Relaxed structures: In2GaAlSb4

Films of In2GaAlSb4 with (010) faces were cut to different thicknesses. Each has the bulk's composition, and bare surfaces. Indices refer to the conventional cell of the ordered crystal (Cm). The in-plane lattice was held at the bulk's, and all atoms relaxed.

In2GaAlSb4 (Cm), relaxed in r2SCAN:
{"group": "Cm", "cell": {"a": 14.873, "b": 4.49, "c": 7.787, "beta": 99.93}, "sites": [["Al", "2a", 0.2486, 0, 0.7454], ["Ga", "2a", 0.0021, 0.5, 0.5045], ["In", "2a", 0.2519, 0.5, 0.2546], ["In", "2a", 0.4978, 0.5, 0.9948], ["Sb", "2a", 0.0591, 0.5, 0.1997], ["Sb", "2a", 0.0655, 0, 0.6753], ["Sb", "2a", 0.3046, 0.5, 0.9226], ["Sb", "2a", 0.3204, 0, 0.4531]]}

The (010) surface of In2GaAlSb4 (Cm), 4.5 Å film, relaxed in r2SCAN:
16
Lattice="7.7862 -0.0037 0 -2.5609 14.6527 0 0 0 15.269" pbc="T T F"
Sb -1.393 9.993 6.09
Sb 3.624 13.733 6.126
Sb 3.609 2.537 6.336
Sb 1.227 6.149 6.326
In 4.09 11.173 7.213
Ga 4.066 0.116 7.31
In -1.048 7.489 7.335
Al 1.532 3.76 7.462
Al 0.251 11.087 7.808
In 0.232 0.163 7.935
Ga 2.785 7.442 7.96
In 5.371 3.847 8.057
Sb 2.329 9.863 8.934
Sb -0.053 13.475 8.944
Sb 4.905 6.407 9.144
Sb -0.113 2.666 9.18

The (010) surface of In2GaAlSb4 (Cm), 4.5 Å film, relaxed in PBE:
16
Lattice="7.8783 -0.005 0 -2.5935 14.82 0 0 0 15.269" pbc="T T F"
Sb -1.407 10.109 6.068
Sb 3.666 13.896 6.105
Sb 3.647 2.572 6.322
Sb 1.24 6.206 6.298
In 4.136 11.302 7.2
Ga 4.109 0.115 7.311
In -1.058 7.572 7.327
Al 1.55 3.803 7.464
Al 0.253 11.213 7.806
In 0.239 0.162 7.943
Ga 2.812 7.525 7.959
In 5.432 3.892 8.07
Sb 2.35 9.982 8.948
Sb -0.057 13.616 8.971
Sb -0.11 2.699 9.201
Sb 4.963 6.485 9.165

The (010) surface of In2GaAlSb4 (Cm), 6.8 Å film, relaxed in r2SCAN:
24
Lattice="7.7862 -0.0037 0 -2.5609 14.6527 0 0 0 17.5346" pbc="T T F"
Sb 3.806 2.642 6.229
Sb 3.792 13.85 6.207
Sb 1.515 6.347 6.326
Sb -1.126 10.22 6.294
In -0.999 7.479 6.923
In 4.073 11.14 6.927
Ga 4.021 0.128 7.003
Al 1.549 3.784 7.02
Sb -0.139 2.698 8.768
In 4.873 3.484 8.768
Sb 4.952 6.336 8.768
Ga 2.379 7.125 8.768
Sb 2.344 9.837 8.767
Al -0.181 10.82 8.767
Sb -0.099 13.548 8.768
In 4.959 14.484 8.768
Ga 4.021 0.127 10.533
Al 1.549 3.784 10.516
In -0.999 7.48 10.612
In 4.073 11.141 10.608
Sb 1.515 6.347 11.209
Sb -1.126 10.221 11.24
Sb 3.805 2.641 11.307
Sb 3.792 13.85 11.329

The (010) surface of In2GaAlSb4 (Cm), 9.1 Å film, relaxed in r2SCAN:
32
Lattice="7.7862 -0.0037 0 -2.5609 14.6527 0 0 0 19.8003" pbc="T T F"
Sb 3.794 2.634 6.205
Sb 3.808 13.857 6.17
Sb 1.487 6.346 6.319
Sb -1.129 10.22 6.256
In 4.137 11.195 7.046
Ga 4.101 0.169 7.108
Al 1.61 3.823 7.144
In -0.967 7.526 7.064
In 5.003 3.537 8.625
Al -0.089 10.901 8.63
In 5.108 14.567 8.61
Ga 2.449 7.198 8.663
Sb 4.981 6.369 8.843
Sb 2.397 9.88 8.821
Sb -0.05 2.751 8.898
Sb 0.003 13.597 8.868
Sb 1.283 6.27 10.933
Sb -1.33 10.077 10.903
Sb 3.677 2.553 10.981
Sb 3.7 13.695 10.958
Ga 1.168 14.524 11.138
Al 1.192 3.574 11.171
In 6.389 7.24 11.192
In 3.723 10.863 11.176
In 0.313 0.199 12.737
Ga 2.821 7.496 12.693
Al 0.33 11.149 12.657
In 5.418 3.869 12.755
Sb 0.152 2.894 13.546
Sb 0.207 13.672 13.482
Sb 5.089 6.531 13.631
Sb 2.514 9.96 13.596
